Cs3TeO4F (I4/mcm)

Cs3TeO4F was derived from K3SeO4F (I4/mcm) by replacing K by Cs, then replacing Se by Te.

How was it computed?
VASP relaxed the cell in r2SCAN, with PBE PAW potentials (O, F, Te, Cs_sv), a 520 eV cutoff, Gaussian smearing of 0.02 eV. A copy was also relaxed with the hybrid HSE06 (VASP) and PBEsol (GPAW).

Computing times, on virtual CPUs of a shared Intel Xeon server
Method | k-points | One run
r2SCAN (VASP) | 4×4×4 | not given
PBEsol (GPAW) | 4×4×4 | 5.2 min on 8 CPUs
SCAN (VASP) | 4×4×4 | not given
MVS (VASP) | 4×4×4 | not given
HSE12s (VASP) | 2×2×2 | not given
HSE06 (VASP) | 2×2×2 | not given
One run is the wall time to compute the 18-atom cell from scratch, at fixed geometry with those k-points, plus any analysis of its bands, orbitals and charges, which differs between methods. Semilocal runs correct the energies, forces and stresses of HSE06 (VASP) for a coarse k-mesh, and a single run's time leaves them out.

Spin-orbit coupling is left out of the properties listed below, though the crystal holds Te. The HSE06 k-mesh is coarse, which can put its gap about 0.05 eV off.

Where are the atoms?
The crystal is tetragonal (I4/mcm). Its primitive cell in POSCAR format:
Cs3TeO4F
1.0
-4.0812 4.0812 6.4321
4.0812 -4.0812 6.4321
4.0812 4.0812 -6.4321
O F Cs Te
8 2 6 2
Direct
0.9615 0.4615 0.755
0.0385 0.5385 0.245
0.4615 0.7066 0.5
0.5385 0.2934 0.5
0.7066 0.2066 0.245
0.2934 0.7934 0.755
0.2066 0.9615 0.5
0.7934 0.0385 0.5
0 0 0
0.5 0.5 0
0.25 0.25 0
0.75 0.75 0
0.6912 0.1912 0.8825
0.3088 0.8088 0.1175
0.1912 0.3088 0.5
0.8088 0.6912 0.5
0.75 0.25 0.5
0.25 0.75 0.5

What does the calculation predict?
Property | r2SCAN | HSE06 | PBEsol
Band gap (eV) | 3.65 | 5.07 | 2.96
Formation energy (eV/atom) | −1.875 | −1.722 | −1.739
Volume per atom (Å³) | 23.81 | 24.57 | 23.07
Bulk modulus (GPa) | 24 | n/a | 23
Harmonic-mean electron mass (m_e) | 0.642 | 0.571 | n/a
Shear modulus (GPa) | 13 | n/a | 12

In r2SCAN the gap is direct; the valence edge is mainly F p; the conduction edge is mainly O p.

What is known of its stability?
At 0 K, PBEsol in the program VASP finds no imaginary vibration at the zone centre.